Crystal record: Ir3Pd2Ni3Si4 (Pm)

This crystal was derived from Pt3Pd2Ni3Si4 (Pm; itself made from Ni2Si by substitution) by replacing Pt by Ir.

How was it computed?
We optimised the atoms and lattice with plane-wave PBE, keeping the symmetry. For comparison we relaxed it with the machine-learned potential SevenNet-0.

Computing times, on virtual CPUs of a shared Intel Xeon (Granite Rapids) server
Method | k-points | One run
PBE | 5×8×4 | 2.1 min on 2 CPUs
r2SCAN | 5×8×4 | 3.1 min on 1 CPU
SevenNet-0 | n/a | under 1 s on 1 CPU
One run is the wall time to compute the 12-atom cell from scratch, at fixed geometry with those k-points, plus any analysis of its bands, orbitals and charges, which differs between methods.

The density of states is a broadened average over interpolated bands, and can be 20% or more from the value at the Fermi level itself. The properties listed below are for a state with no moment on Ni.

Where are the atoms?
The crystal is monoclinic (Pm). Its primitive cell in extended XYZ format, in Å:
12
Lattice="0.0159 0 -5.8042 0 3.7836 0 7.1833 0 -0.1143" pbc="T T T"
Si 2.62 1.892 -1.505
Si 0.86 0 -4.407
Si 6.373 0 -1.511
Si 4.529 1.892 -4.312
Ni 1.342 0 -2.081
Ni 0.546 1.892 -0.342
Ni 5.876 0 -5.007
Pd 4.953 1.892 -0.831
Pd 3.016 0 -5.739
Ir 2.19 1.892 -3.815
Ir 6.648 1.892 -3.141
Ir 4.243 0 -2.82

What does the calculation predict?
Property | PBE | SevenNet-0
Formation energy (eV/atom) | −0.517 | −0.602
Volume per atom (Å³) | 13.15 | 13.19
Bulk modulus (GPa) | n/a | 199
Density of states within 0.4 eV of E_F (states/eV per atom) | 0.45 | n/a

It has no band gap in PBE, and the states at the Fermi level are mainly Ir d and Ni d.

What is known of its stability?
At 0 K, SevenNet-0 finds no imaginary vibration in a supercell of 48 atoms.